Relaxed structures: InP

In InP, a fraction x of the In atoms was replaced by Al. Every composition used one cell of 8 atoms with 4 of these sites, and the atoms and the lattice relaxed.

AlIn3P4 (P-43m), relaxed in PBEsol (VASP):
{"group": "P-43m", "cell": {"a": 5.771}, "sites": [["Al", "1a", 0, 0, 0], ["In", "3c", 0, 0.5, 0.5], ["P", "4e", 0.239, 0.239, 0.239]]}
